Relaxed structures: Pb2Sn4S3Se3

One point defect at a time was put into Pb2Sn4S3Se3: Se vacancy (site 3 of 3); Se-on-Pb antisite (next to 5 S and 1 Se); Sn-on-Pb antisite (next to 4 S and 2 Se). The perfect cell has 24 atoms. Its lattice was held, and the atoms relaxed.

A neutral Se vacancy (site 3 of 3) in Pb2Sn4S3Se3 (Pm), 24-atom cell, relaxed in PBEsol:
23
Lattice="-7.2288 4.1732 -0.0014 7.2288 4.1732 0.0014 -0.002 -4.1732 -10.2063" pbc="T T T"
Se -2.387 0.011 -8.479
Se 4.842 -0.011 -8.478
S 1.135 -2.087 -8.439
S 1.129 2.087 -8.378
Sn -1.092 2.087 -6.879
Sn -1.197 -2.087 -6.808
Sn 2.364 -0.183 -6.699
Sn -4.865 0.183 -6.7
Se 0.035 -0.03 -5.052
Se 3.559 2.087 -5.077
Se 0.035 4.203 -5.052
Sn -5.71 2.087 -3.646
Sn 1.197 2.087 -3.355
Sn 4.75 4.143 -3.323
Sn -2.479 4.203 -3.324
S -4.786 4.176 -1.782
S 2.442 4.17 -1.781
S -1.329 6.26 -1.818
S -1.254 2.087 -1.693
Pb -3.632 2.087 -0.078
Pb 3.575 2.087 -0.082
Pb -7.208 4.15 -0.026
Pb 0.021 4.196 -0.025

A neutral Se-on-Pb antisite (next to 5 S and 1 Se) in Pb2Sn4S3Se3 (Pm), 24-atom cell, relaxed in PBEsol:
24
Lattice="-7.2288 4.1732 -0.0014 7.2288 4.1732 0.0014 -0.002 -4.1732 -10.2063" pbc="T T T"
Se -1.956 0 -8.81
Se 4.816 0 -8.407
S 1.223 -2.207 -8.26
S 1.223 2.207 -8.26
Sn -1.056 -2.071 -6.852
Sn -4.845 0 -6.862
Sn -1.056 2.071 -6.852
Sn 2.348 0 -6.807
Se 0.116 4.173 -5.102
Se -0.028 0 -4.979
Se 3.586 2.032 -4.976
Se -3.642 2.141 -4.977
Sn 1.235 2.086 -3.347
Sn -2.413 4.173 -3.27
Sn 4.729 4.173 -3.309
Sn 1.235 6.261 -3.347
S -1.423 1.85 -1.855
S -1.423 6.496 -1.855
S 2.466 4.173 -1.785
S -4.803 4.173 -1.717
Se -0.177 4.173 -0.214
Pb -0.033 0 -0.079
Pb 3.544 2.136 -0.071
Pb 3.544 6.211 -0.071

A neutral Sn-on-Pb antisite (next to 4 S and 2 Se) in Pb2Sn4S3Se3 (Pm), 24-atom cell, relaxed in PBEsol:
24
Lattice="-7.2288 4.1732 -0.0014 7.2288 4.1732 0.0014 -0.002 -4.1732 -10.2063" pbc="T T T"
Se -2.436 -0.029 -8.497
Se 4.793 0.029 -8.495
S 1.183 2.087 -8.469
S 1.17 -2.087 -8.438
Sn -1.13 2.087 -6.859
Sn -1.125 -2.087 -6.831
Sn 2.375 0.006 -6.842
Sn 2.375 4.168 -6.842
Se -3.633 2.087 -5.09
Se 3.577 2.087 -5.063
Se -0.008 0.021 -5.049
Se -0.008 4.152 -5.049
Sn -5.984 2.087 -3.368
Sn 1.251 2.087 -3.359
Sn -2.403 4.163 -3.346
Sn 4.825 4.184 -3.345
S -1.305 2.087 -1.667
S -4.804 4.126 -1.744
S 2.424 4.22 -1.742
S -1.234 6.26 -1.703
Sn -3.608 2.087 -0.104
Pb 3.601 2.087 -0.08
Pb -7.185 4.163 -0.042
Pb 0.044 4.183 -0.041
